Relaxed structures: V7Pt

In V7Pt, one V atom in 28 (next to 4 Pt and 10 V) was replaced by Nb or W. All runs used one cell of 32 atoms, in which the atoms and the lattice relaxed.

V7Pt (I4/mmm), relaxed in r2SCAN+SOC:
{"group": "I4/mmm", "cell": {"a": 4.218, "c": 11.979}, "sites": [["Pt", "2b", 0, 0, 0.5], ["V", "2a", 0, 0, 0], ["V", "4e", 0, 0, 0.246], ["V", "8g", 0, 0.5, 0.129]]}

V7Pt (I4/mmm), relaxed in HSE06:
{"group": "I4/mmm", "cell": {"a": 4.2, "c": 11.897}, "sites": [["Pt", "2b", 0, 0, 0.5], ["V", "2a", 0, 0, 0], ["V", "4e", 0, 0, 0.2449], ["V", "8g", 0, 0.5, 0.129]]}

V7Pt (I4/mmm), relaxed in HISS:
{"group": "I4/mmm", "cell": {"a": 4.186, "c": 11.847}, "sites": [["Pt", "2b", 0, 0, 0.5], ["V", "2a", 0, 0, 0], ["V", "4e", 0, 0, 0.2441], ["V", "8g", 0, 0.5, 0.1287]]}

Nb substituting for V (next to 4 Pt and 10 V) in V7Pt (I4/mmm), 1 in 28, relaxed in r2SCAN:
{"group": "I4/mmm", "cell": {"a": 5.989, "c": 24.038}, "sites": [["Nb", "2a", 0, 0, 0], ["Pt", "4c", 0, 0.5, 0], ["Pt", "4e", 0, 0, 0.2502], ["V", "2b", 0, 0, 0.5], ["V", "4d", 0, 0.5, 0.25], ["V", "4e", 0, 0, 0.1243], ["V", "4e", 0, 0, 0.3764], ["V", "8g", 0, 0.5, 0.1276], ["V", "16m", 0.2472, 0.2472, 0.4345], ["V", "16m", 0.2498, 0.2498, 0.1859]]}

Nb substituting for V (next to 4 Pt and 10 V) in V7Pt (I4/mmm), 1 in 28, relaxed in PBEsol:
{"group": "I4/mmm", "cell": {"a": 5.947, "c": 23.89}, "sites": [["Nb", "2a", 0, 0, 0], ["Pt", "4c", 0, 0.5, 0], ["Pt", "4e", 0, 0, 0.2502], ["V", "2b", 0, 0, 0.5], ["V", "4d", 0, 0.5, 0.25], ["V", "4e", 0, 0, 0.1244], ["V", "4e", 0, 0, 0.3763], ["V", "8g", 0, 0.5, 0.1275], ["V", "16m", 0.2473, 0.2473, 0.4344], ["V", "16m", 0.2498, 0.2498, 0.1857]]}

Nb substituting for V (next to 4 Pt and 10 V) in V7Pt (I4/mmm), 1 in 28, relaxed in r2SCAN+SOC:
{"group": "I4/mmm", "cell": {"a": 5.987, "c": 24.037}, "sites": [["Nb", "2a", 0, 0, 0], ["Pt", "4c", 0, 0.5, 0], ["Pt", "4e", 0, 0, 0.2502], ["V", "2b", 0, 0, 0.5], ["V", "4d", 0, 0.5, 0.25], ["V", "4e", 0, 0, 0.1243], ["V", "4e", 0, 0, 0.3764], ["V", "8g", 0, 0.5, 0.1276], ["V", "16m", 0.2472, 0.2472, 0.4346], ["V", "16m", 0.2498, 0.2498, 0.1859]]}

Nb substituting for V (next to 4 Pt and 10 V) in V7Pt (I4/mmm), 1 in 28, relaxed in HSE06:
{"group": "I4/mmm", "cell": {"a": 5.963, "c": 23.866}, "sites": [["Nb", "2a", 0, 0, 0], ["Pt", "4c", 0, 0.5, 0], ["Pt", "4e", 0, 0, 0.2502], ["V", "2b", 0, 0, 0.5], ["V", "4d", 0, 0.5, 0.25], ["V", "4e", 0, 0, 0.1237], ["V", "4e", 0, 0, 0.377], ["V", "8g", 0, 0.5, 0.1281], ["V", "16m", 0.2468, 0.2468, 0.4345], ["V", "16m", 0.2498, 0.2498, 0.1859]]}

Nb substituting for V (next to 4 Pt and 10 V) in V7Pt (I4/mmm), 1 in 28, relaxed in HISS:
{"group": "I4/mmm", "cell": {"a": 5.943, "c": 23.778}, "sites": [["Nb", "2a", 0, 0, 0], ["Pt", "4c", 0, 0.5, 0], ["Pt", "4e", 0, 0, 0.2502], ["V", "2b", 0, 0, 0.5], ["V", "4d", 0, 0.5, 0.25], ["V", "4e", 0, 0, 0.1232], ["V", "4e", 0, 0, 0.3776], ["V", "8g", 0, 0.5, 0.1286], ["V", "16m", 0.2464, 0.2464, 0.4346], ["V", "16m", 0.2497, 0.2497, 0.1861]]}

W substituting for V (next to 4 Pt and 10 V) in V7Pt (I4/mmm), 1 in 28, relaxed in r2SCAN:
{"group": "I4/mmm", "cell": {"a": 5.976, "c": 24.038}, "sites": [["Pt", "4c", 0, 0.5, 0], ["Pt", "4e", 0, 0, 0.25], ["V", "2b", 0, 0, 0.5], ["V", "4d", 0, 0.5, 0.25], ["V", "4e", 0, 0, 0.1239], ["V", "4e", 0, 0, 0.3763], ["V", "8g", 0, 0.5, 0.1273], ["V", "16m", 0.2486, 0.2486, 0.4349], ["V", "16m", 0.25, 0.25, 0.1857], ["W", "2a", 0, 0, 0]]}
